Tetragonal Sr2MgGa7 from first principles

The starting structure is a calculated one from the Alexandria database (agm003510898).

Method
Structure relaxed by r2SCAN in the program VASP. Relaxed separately: PBEsol (GPAW) and the machine-learned potential PET-OMat-S.

Computing times, on virtual CPUs of a shared Intel Xeon server
Method | k-points | One run
r2SCAN (VASP) | 8×8×3 | not given
r2SCAN (GPAW) | 8×8×3 | 3.2 min on 4 CPUs
PBEsol (GPAW) | 8×8×3 | 2.6 min on 2 CPUs
mBEEF (VASP) | 8×8×3 | not given
PET-OMat-S | n/a | under 1 s on 1 CPU
One run is the wall time to compute the 10-atom cell from scratch, at fixed geometry with those k-points, plus any analysis of its bands, orbitals and charges, which differs between methods.

The density of states is a broadened average over interpolated bands, and can be 20% or more from the value at the Fermi level itself. The k-mesh alone can make changes of about 3% in the density of states, so its trend here is hardly resolved.

Structure
data_Sr2MgGa7
_symmetry_space_group_name_H-M 'P-4m2'
_symmetry_Int_Tables_number 115
_cell_length_a 4.398
_cell_length_b 4.398
_cell_length_c 11.045
_cell_angle_alpha 90
_cell_angle_beta 90
_cell_angle_gamma 90
loop_
_atom_site_label
_atom_site_fract_x
_atom_site_fract_y
_atom_site_fract_z
Mg1 0 0 0
Ga1 0.5 0.5 0
Ga2 0.5 0.5 0.5
Ga3 0 0 0.5
Ga4 0.5 0 0.369
Ga5 0.5 0 0.1406
Sr1 0 0.5 0.259

Stability
At 0 K, PET-OMat-S finds no imaginary vibration in a supercell of 40 atoms.

Properties
Property | r2SCAN | PBEsol | PET-OMat-S
Formation energy (eV/atom) | −0.472 | −0.424 | −0.407
Volume per atom (Å³) | 21.36 | 21.32 | 22.29
Bulk modulus (GPa) | n/a | n/a | 44
Density of states within 0.4 eV of E_F (states/eV per atom) | 0.22 | 0.26 | n/a

It has no band gap in r2SCAN.